Relaxed structures: Cd4SSe2Te

One point defect at a time was put into Cd4SSe2Te: S vacancy; Se vacancy (site 2 of 2); Cd vacancy (next to 3 Se and 1 Te). The perfect cell has 32 atoms. Its lattice was held, and the atoms relaxed.

Cd4SSe2Te (P3m1), relaxed in PBE (VASP):
{"group": "P3m1", "cell": {"a": 4.411, "c": 14.433}, "sites": [["Cd", "1b", "1/3", "2/3", 0.02], ["Cd", "1b", "1/3", "2/3", 0.4936], ["Cd", "1c", "2/3", "1/3", 0.2468], ["Cd", "1c", "2/3", "1/3", 0.7409], ["S", "1b", "1/3", "2/3", 0.1976], ["Se", "1b", "1/3", "2/3", 0.6802], ["Se", "1c", "2/3", "1/3", 0.4333], ["Te", "1c", "2/3", "1/3", 0.9393]]}

A neutral S vacancy in Cd4SSe2Te (P3m1), 32-atom cell, relaxed in PBE (VASP):
31
Lattice="8.8218 0 0 -4.4109 7.6399 0 0 0 14.4329" pbc="T T T"
Cd 4.411 2.47 0.112
Cd -2.21 6.479 0.159
Cd 2.211 6.479 0.159
Cd 0 2.899 0.976
S 4.411 2.544 2.76
S -2.202 6.283 2.757
S 2.203 6.283 2.757
Cd 0 4.615 3.234
Cd 2.589 0.976 3.634
Cd 6.234 0.976 3.634
Cd 4.411 5.143 3.564
Se 0 5.067 6.027
Se 2.202 1.251 6.236
Se 6.621 1.251 6.236
Se 4.411 5.06 6.252
Cd 0 2.615 7.09
Cd -2.166 6.309 7.102
Cd 2.167 6.309 7.102
Cd 4.411 2.521 7.174
Se 0 2.596 9.774
Se -2.205 6.429 9.796
Se 2.206 6.429 9.796
Se 4.411 2.543 9.866
Cd 0 5.148 10.69
Cd 4.411 5.127 10.678
Cd 2.167 1.327 10.798
Cd 6.656 1.327 10.798
Te 0 5.145 13.528
Te 4.411 5.104 13.526
Te 1.97 1.469 13.689
Te 6.853 1.469 13.689

A neutral Se vacancy (site 2 of 2) in Cd4SSe2Te (P3m1), 32-atom cell, relaxed in PBE (VASP):
31
Lattice="8.8218 0 0 -4.4109 7.6399 0 0 0 14.4329" pbc="T T T"
Cd 2.153 6.344 0.214
Cd 4.478 2.502 0.299
Cd -0.043 2.671 0.268
Cd -2.106 6.29 0.284
S -0.016 2.594 2.832
S 2.164 6.414 2.809
S 4.401 2.555 2.883
S -2.203 6.403 2.866
Cd 4.379 5.136 3.547
Cd 2.163 1.319 3.648
Cd 6.627 1.312 3.633
Cd -0.009 5.119 3.636
Se 4.359 5.151 6.244
Se -0.05 5.166 6.329
Se 1.977 1.443 6.379
Se 6.628 1.378 6.354
Cd 4.315 2.564 7.055
Cd -2.27 6.501 7.08
Cd 2.181 6.442 7.186
Cd -0.199 2.758 7.701
Se 4.435 2.64 9.789
Se -2.226 6.257 9.789
Se 2.062 6.392 9.864
Cd -0.223 4.344 10.25
Cd 6.726 1.396 10.523
Cd 4.284 5.219 10.755
Cd 2.851 0.872 10.94
Te 0.013 5.071 13.276
Te 6.681 1.274 13.444
Te 2.211 1.253 13.636
Te 4.43 5.078 13.608

A neutral Cd vacancy (next to 3 Se and 1 Te) in Cd4SSe2Te (P3m1), 32-atom cell, relaxed in PBE (VASP):
{"group": "P3m1", "cell": {"a": 8.822, "c": 14.433}, "sites": [["Cd", "1a", 0, 0, 0.2515], ["Cd", "1b", "1/3", "2/3", 0.019], ["Cd", "1b", "1/3", "2/3", 0.4964], ["Cd", "3d", 0, 0.5, 0.2493], ["Cd", "3d", 0.318, 0.159, 0.0209], ["Cd", "3d", 0.3327, 0.1664, 0.5021], ["Cd", "3d", 0.5067, 0.0135, 0.7284], ["S", "1b", "1/3", "2/3", 0.1963], ["S", "3d", 0.3324, 0.1662, 0.1973], ["Se", "1a", 0, 0, 0.4357], ["Se", "1b", "1/3", "2/3", 0.6829], ["Se", "3d", 0.3148, 0.1574, 0.6857], ["Se", "3d", 0.5007, 0.0014, 0.4352], ["Te", "1a", 0, 0, 0.9198], ["Te", "3d", 0.5016, 0.0033, 0.9358]]}
